Relaxed structures: Ti6C2O

In Ti6C2O, every Ti atom was replaced by Mn or Zr. Each began in the structure of Ti6C2O, and the atoms and the lattice relaxed within its symmetry.

Ti6C2O (P42/mnm), relaxed in PBEsol:
{"group": "P4_2/mnm", "cell": {"a": 4.953, "c": 9.172}, "sites": [["C", "4e", 0, 0, 0.3318], ["O", "2a", 0, 0, 0], ["Ti", "4f", 0.2022, 0.7978, 0.5], ["Ti", "8j", 0.2036, 0.7964, 0.1646]]}

Ti6C2O (P42/mnm), relaxed in r2SCAN+rVV10:
{"group": "P4_2/mnm", "cell": {"a": 4.977, "c": 9.224}, "sites": [["C", "4e", 0, 0, 0.3311], ["O", "2a", 0, 0, 0], ["Ti", "4f", 0.2017, 0.7983, 0.5], ["Ti", "8j", 0.2041, 0.7959, 0.1644]]}

Ti6C2O (P42/mnm), relaxed in HSE06:
{"group": "P4_2/mnm", "cell": {"a": 4.962, "c": 9.18}, "sites": [["C", "4e", 0, 0, 0.3306], ["O", "2a", 0, 0, 0], ["Ti", "4f", 0.2004, 0.7996, 0.5], ["Ti", "8j", 0.204, 0.796, 0.1643]]}

Mn6C2O (P42/mnm), spin-polarized, relaxed in PBEsol:
{"group": "P4_2/mnm", "cell": {"a": 4.546, "c": 8.569}, "sites": [["C", "4e", 0, 0, 0.334], ["Mn", "4f", 0.1996, 0.8004, 0.5], ["Mn", "8j", 0.2057, 0.7943, 0.1672], ["O", "2a", 0, 0, 0]]}

Mn6C2O (P42/mnm), spin-polarized, relaxed in r2SCAN+rVV10:
{"group": "P4_2/mnm", "cell": {"a": 4.736, "c": 8.746}, "sites": [["C", "4e", 0, 0, 0.3299], ["Mn", "4f", 0.1942, 0.8058, 0.5], ["Mn", "8j", 0.2086, 0.7914, 0.1665], ["O", "2a", 0, 0, 0]]}

Zr6C2O (P42/mnm), relaxed in PBEsol:
{"group": "P4_2/mnm", "cell": {"a": 5.419, "c": 9.969}, "sites": [["C", "4e", 0, 0, 0.3326], ["O", "2a", 0, 0, 0], ["Zr", "4f", 0.203, 0.797, 0.5], ["Zr", "8j", 0.2046, 0.7954, 0.1654]]}

Zr6C2O (P42/mnm), relaxed in r2SCAN+rVV10:
{"group": "P4_2/mnm", "cell": {"a": 5.455, "c": 10.051}, "sites": [["C", "4e", 0, 0, 0.332], ["O", "2a", 0, 0, 0], ["Zr", "4f", 0.2022, 0.7978, 0.5], ["Zr", "8j", 0.2048, 0.7952, 0.1652]]}

Zr6C2O (P42/mnm), relaxed in HSE06:
{"group": "P4_2/mnm", "cell": {"a": 5.448, "c": 10.024}, "sites": [["C", "4e", 0, 0, 0.3315], ["O", "2a", 0, 0, 0], ["Zr", "4f", 0.2011, 0.7989, 0.5], ["Zr", "8j", 0.2046, 0.7954, 0.1652]]}

Zr6C2O (P42/mnm), held on the lattice of Ti6C2O, relaxed in r2SCAN:
{"group": "P4_2/mnm", "cell": {"a": 4.986, "c": 9.242}, "sites": [["C", "4e", 0, 0, 0.3335], ["O", "2a", 0, 0, 0], ["Zr", "4f", 0.2076, 0.7924, 0.5], ["Zr", "8j", 0.2064, 0.7936, 0.1646]]}

Zr6C2O (P42/mnm), held on the lattice of Ti6C2O, relaxed in PBEsol:
{"group": "P4_2/mnm", "cell": {"a": 4.953, "c": 9.172}, "sites": [["C", "4e", 0, 0, 0.3339], ["O", "2a", 0, 0, 0], ["Zr", "4f", 0.2083, 0.7917, 0.5], ["Zr", "8j", 0.2064, 0.7936, 0.1647]]}

Zr6C2O (P42/mnm), held on the lattice of Ti6C2O, relaxed in r2SCAN+rVV10:
{"group": "P4_2/mnm", "cell": {"a": 4.977, "c": 9.224}, "sites": [["C", "4e", 0, 0, 0.3335], ["O", "2a", 0, 0, 0], ["Zr", "4f", 0.2078, 0.7922, 0.5], ["Zr", "8j", 0.2064, 0.7936, 0.1645]]}

Zr6C2O (P42/mnm), held on the lattice of Ti6C2O, relaxed in HSE06:
{"group": "P4_2/mnm", "cell": {"a": 4.962, "c": 9.179}, "sites": [["C", "4e", 0, 0, 0.3334], ["O", "2a", 0, 0, 0], ["Zr", "4f", 0.2074, 0.7926, 0.5], ["Zr", "8j", 0.2061, 0.7939, 0.1644]]}
